Relaxed structures: Nb2RuIrO8

Biaxial strain was applied to Nb2RuIrO8 in the (001) plane. Positive strain is tensile. Indices refer to the conventional cell of the ordered crystal (Imm2). On the tetragonal axes of the simpler crystal in which Ru and Ir aren't told apart, (001) is of the type {001}. The atoms and the rest of the lattice relaxed, so that the only stress is the imposed one.

Nb2RuIrO8 (Imm2), spin-polarized, relaxed in PBEsol (VASP):
{"group": "Imm2", "cell": {"a": 6.788, "b": 6.794, "c": 5.784}, "sites": [["Ir", "2a", 0, 0, 0.5091], ["Nb", "2a", 0, 0, 0.9785], ["Nb", "2b", 0, 0.5, 0.731], ["O", "4c", 0.1986, 0, 0.2481], ["O", "4c", 0.215, 0, 0.7604], ["O", "4d", 0, 0.2897, 0.5098], ["O", "4d", 0, 0.2981, 0.9959], ["Ru", "2b", 0, 0.5, 0.2532]]}

Nb2RuIrO8 (Imm2), spin-polarized, relaxed in TM (VASP):
{"group": "Imm2", "cell": {"a": 6.828, "b": 6.833, "c": 5.847}, "sites": [["Ir", "2a", 0, 0, 0.5101], ["Nb", "2a", 0, 0, 0.9784], ["Nb", "2b", 0, 0.5, 0.7314], ["O", "4c", 0.198, 0, 0.2478], ["O", "4c", 0.214, 0, 0.7607], ["O", "4d", 0, 0.291, 0.5122], ["O", "4d", 0, 0.2967, 0.9935], ["Ru", "2b", 0, 0.5, 0.2519]]}

Nb2RuIrO8 (Imm2), spin-polarized, relaxed in LDA (SIESTA):
{"group": "Imm2", "cell": {"a": 6.73, "b": 6.731, "c": 5.764}, "sites": [["Ir", "2a", 0, 0, 0.5085], ["Nb", "2a", 0, 0, 0.9788], ["Nb", "2b", 0, 0.5, 0.731], ["O", "4c", 0.1979, 0, 0.2497], ["O", "4c", 0.2146, 0, 0.7587], ["O", "4d", 0, 0.2881, 0.5082], ["O", "4d", 0, 0.2991, 0.9972], ["Ru", "2b", 0, 0.5, 0.2541]]}

Nb2RuIrO8 (Imm2), +0.5% biaxial strain in the (001) plane, spin-polarized, relaxed in r2SCAN (VASP):
{"group": "Imm2", "cell": {"a": 6.821, "b": 6.83, "c": 5.851}, "sites": [["Ir", "2a", 0, 0, 0.51], ["Nb", "2a", 0, 0, 0.9797], ["Nb", "2b", 0, 0.5, 0.7327], ["O", "4c", 0.1975, 0, 0.2463], ["O", "4c", 0.2137, 0, 0.7615], ["O", "4d", 0, 0.2926, 0.5125], ["O", "4d", 0, 0.2974, 0.9927], ["Ru", "2b", 0, 0.5, 0.2517]]}

Nb2RuIrO8 (Imm2), +0.5% biaxial strain in the (001) plane, spin-polarized, relaxed in PBEsol (VASP):
{"group": "Imm2", "cell": {"a": 6.822, "b": 6.828, "c": 5.755}, "sites": [["Ir", "2a", 0, 0, 0.5091], ["Nb", "2a", 0, 0, 0.9786], ["Nb", "2b", 0, 0.5, 0.731], ["O", "4c", 0.1991, 0, 0.2479], ["O", "4c", 0.2153, 0, 0.7605], ["O", "4d", 0, 0.2892, 0.5099], ["O", "4d", 0, 0.2976, 0.9958], ["Ru", "2b", 0, 0.5, 0.2532]]}

Nb2RuIrO8 (Imm2), +0.5% biaxial strain in the (001) plane, spin-polarized, relaxed in TM (VASP):
{"group": "Imm2", "cell": {"a": 6.862, "b": 6.867, "c": 5.814}, "sites": [["Ir", "2a", 0, 0, 0.5101], ["Nb", "2a", 0, 0, 0.9783], ["Nb", "2b", 0, 0.5, 0.7314], ["O", "4c", 0.1987, 0, 0.2478], ["O", "4c", 0.2145, 0, 0.7607], ["O", "4d", 0, 0.2905, 0.5122], ["O", "4d", 0, 0.296, 0.9935], ["Ru", "2b", 0, 0.5, 0.2518]]}

Nb2RuIrO8 (Imm2), +0.5% biaxial strain in the (001) plane, spin-polarized, relaxed in LDA (SIESTA):
{"group": "Imm2", "cell": {"a": 6.764, "b": 6.765, "c": 5.733}, "sites": [["Ir", "2a", 0, 0, 0.5085], ["Nb", "2a", 0, 0, 0.9788], ["Nb", "2b", 0, 0.5, 0.7311], ["O", "4c", 0.1986, 0, 0.2496], ["O", "4c", 0.215, 0, 0.7588], ["O", "4d", 0, 0.2876, 0.5084], ["O", "4d", 0, 0.2984, 0.9971], ["Ru", "2b", 0, 0.5, 0.2541]]}

Nb2RuIrO8 (Imm2), +1% biaxial strain in the (001) plane, spin-polarized, relaxed in r2SCAN (VASP):
{"group": "Imm2", "cell": {"a": 6.855, "b": 6.864, "c": 5.821}, "sites": [["Ir", "2a", 0, 0, 0.5101], ["Nb", "2a", 0, 0, 0.9796], ["Nb", "2b", 0, 0.5, 0.7326], ["O", "4c", 0.1979, 0, 0.2462], ["O", "4c", 0.2142, 0, 0.7615], ["O", "4d", 0, 0.292, 0.5125], ["O", "4d", 0, 0.297, 0.9927], ["Ru", "2b", 0, 0.5, 0.2519]]}

Nb2RuIrO8 (Imm2), +1% biaxial strain in the (001) plane, spin-polarized, relaxed in PBEsol (VASP):
{"group": "Imm2", "cell": {"a": 6.856, "b": 6.862, "c": 5.727}, "sites": [["Ir", "2a", 0, 0, 0.5092], ["Nb", "2a", 0, 0, 0.9787], ["Nb", "2b", 0, 0.5, 0.731], ["O", "4c", 0.1996, 0, 0.2477], ["O", "4c", 0.2156, 0, 0.7606], ["O", "4d", 0, 0.2888, 0.51], ["O", "4d", 0, 0.2971, 0.9956], ["Ru", "2b", 0, 0.5, 0.2532]]}

Nb2RuIrO8 (Imm2), +1% biaxial strain in the (001) plane, spin-polarized, relaxed in TM (VASP):
{"group": "Imm2", "cell": {"a": 6.896, "b": 6.902, "c": 5.784}, "sites": [["Ir", "2a", 0, 0, 0.5101], ["Nb", "2a", 0, 0, 0.9784], ["Nb", "2b", 0, 0.5, 0.7315], ["O", "4c", 0.1993, 0, 0.2477], ["O", "4c", 0.2148, 0, 0.7607], ["O", "4d", 0, 0.29, 0.5122], ["O", "4d", 0, 0.2955, 0.9935], ["Ru", "2b", 0, 0.5, 0.2519]]}

Nb2RuIrO8 (Imm2), +1% biaxial strain in the (001) plane, spin-polarized, relaxed in LDA (SIESTA):
{"group": "Imm2", "cell": {"a": 6.798, "b": 6.799, "c": 5.703}, "sites": [["Ir", "2a", 0, 0, 0.5086], ["Nb", "2a", 0, 0, 0.9789], ["Nb", "2b", 0, 0.5, 0.7311], ["O", "4c", 0.1991, 0, 0.2494], ["O", "4c", 0.2154, 0, 0.7589], ["O", "4d", 0, 0.2871, 0.5085], ["O", "4d", 0, 0.2978, 0.9969], ["Ru", "2b", 0, 0.5, 0.254]]}

Nb2RuIrO8 (Imm2), +1.5% biaxial strain in the (001) plane, spin-polarized, relaxed in r2SCAN (VASP):
{"group": "Imm2", "cell": {"a": 6.889, "b": 6.898, "c": 5.792}, "sites": [["Ir", "2a", 0, 0, 0.5102], ["Nb", "2a", 0, 0, 0.9796], ["Nb", "2b", 0, 0.5, 0.7325], ["O", "4c", 0.1983, 0, 0.246], ["O", "4c", 0.2145, 0, 0.7616], ["O", "4d", 0, 0.2915, 0.5126], ["O", "4d", 0, 0.2967, 0.9926], ["Ru", "2b", 0, 0.5, 0.2521]]}

Nb2RuIrO8 (Imm2), +1.5% biaxial strain in the (001) plane, spin-polarized, relaxed in PBEsol (VASP):
{"group": "Imm2", "cell": {"a": 6.889, "b": 6.896, "c": 5.7}, "sites": [["Ir", "2a", 0, 0, 0.5091], ["Nb", "2a", 0, 0, 0.9789], ["Nb", "2b", 0, 0.5, 0.7311], ["O", "4c", 0.2, 0, 0.2476], ["O", "4c", 0.2159, 0, 0.7608], ["O", "4d", 0, 0.2884, 0.5101], ["O", "4d", 0, 0.2967, 0.9954], ["Ru", "2b", 0, 0.5, 0.2532]]}

Nb2RuIrO8 (Imm2), +1.5% biaxial strain in the (001) plane, spin-polarized, relaxed in TM (VASP):
{"group": "Imm2", "cell": {"a": 6.93, "b": 6.936, "c": 5.754}, "sites": [["Ir", "2a", 0, 0, 0.5102], ["Nb", "2a", 0, 0, 0.9786], ["Nb", "2b", 0, 0.5, 0.7315], ["O", "4c", 0.1998, 0, 0.2476], ["O", "4c", 0.2151, 0, 0.7608], ["O", "4d", 0, 0.2896, 0.5121], ["O", "4d", 0, 0.295, 0.9934], ["Ru", "2b", 0, 0.5, 0.2517]]}

Nb2RuIrO8 (Imm2), +1.5% biaxial strain in the (001) plane, spin-polarized, relaxed in LDA (SIESTA):
{"group": "Imm2", "cell": {"a": 6.831, "b": 6.832, "c": 5.675}, "sites": [["Ir", "2a", 0, 0, 0.5086], ["Nb", "2a", 0, 0, 0.9791], ["Nb", "2b", 0, 0.5, 0.7311], ["O", "4c", 0.1996, 0, 0.2493], ["O", "4c", 0.2157, 0, 0.759], ["O", "4d", 0, 0.2867, 0.5086], ["O", "4d", 0, 0.2973, 0.9968], ["Ru", "2b", 0, 0.5, 0.2539]]}

Nb2RuIrO8 (Imm2), +1.5% biaxial strain in the (001) plane, other dimensions held, spin-polarized, relaxed in r2SCAN (VASP):
{"group": "Imm2", "cell": {"a": 6.889, "b": 6.898, "c": 5.884}, "sites": [["Ir", "2a", 0, 0, 0.5103], ["Nb", "2a", 0, 0, 0.98], ["Nb", "2b", 0, 0.5, 0.7326], ["O", "4c", 0.196, 0, 0.2451], ["O", "4c", 0.2132, 0, 0.7625], ["O", "4d", 0, 0.2928, 0.5137], ["O", "4d", 0, 0.2986, 0.9912], ["Ru", "2b", 0, 0.5, 0.2522]]}

Nb2RuIrO8 (Imm2), +1.5% biaxial strain in the (001) plane, other dimensions held, spin-polarized, relaxed in PBEsol (VASP):
{"group": "Imm2", "cell": {"a": 6.889, "b": 6.896, "c": 5.784}, "sites": [["Ir", "2a", 0, 0, 0.5096], ["Nb", "2a", 0, 0, 0.9787], ["Nb", "2b", 0, 0.5, 0.7307], ["O", "4c", 0.1976, 0, 0.2467], ["O", "4c", 0.215, 0, 0.7615], ["O", "4d", 0, 0.2892, 0.511], ["O", "4d", 0, 0.299, 0.9943], ["Ru", "2b", 0, 0.5, 0.2538]]}

Nb2RuIrO8 (Imm2), +1.5% biaxial strain in the (001) plane, other dimensions held, spin-polarized, relaxed in TM (VASP):
{"group": "Imm2", "cell": {"a": 6.93, "b": 6.936, "c": 5.847}, "sites": [["Ir", "2a", 0, 0, 0.5106], ["Nb", "2a", 0, 0, 0.9786], ["Nb", "2b", 0, 0.5, 0.7313], ["O", "4c", 0.1971, 0, 0.2465], ["O", "4c", 0.214, 0, 0.7617], ["O", "4d", 0, 0.2906, 0.5134], ["O", "4d", 0, 0.2974, 0.9918], ["Ru", "2b", 0, 0.5, 0.2524]]}

Nb2RuIrO8 (Imm2), +1.5% biaxial strain in the (001) plane, other dimensions held, spin-polarized, relaxed in LDA (SIESTA):
{"group": "Imm2", "cell": {"a": 6.831, "b": 6.832, "c": 5.764}, "sites": [["Ir", "2a", 0, 0, 0.5089], ["Nb", "2a", 0, 0, 0.9788], ["Nb", "2b", 0, 0.5, 0.7308], ["O", "4c", 0.1972, 0, 0.2484], ["O", "4c", 0.2147, 0, 0.7598], ["O", "4d", 0, 0.2876, 0.5095], ["O", "4d", 0, 0.2997, 0.9957], ["Ru", "2b", 0, 0.5, 0.2546]]}
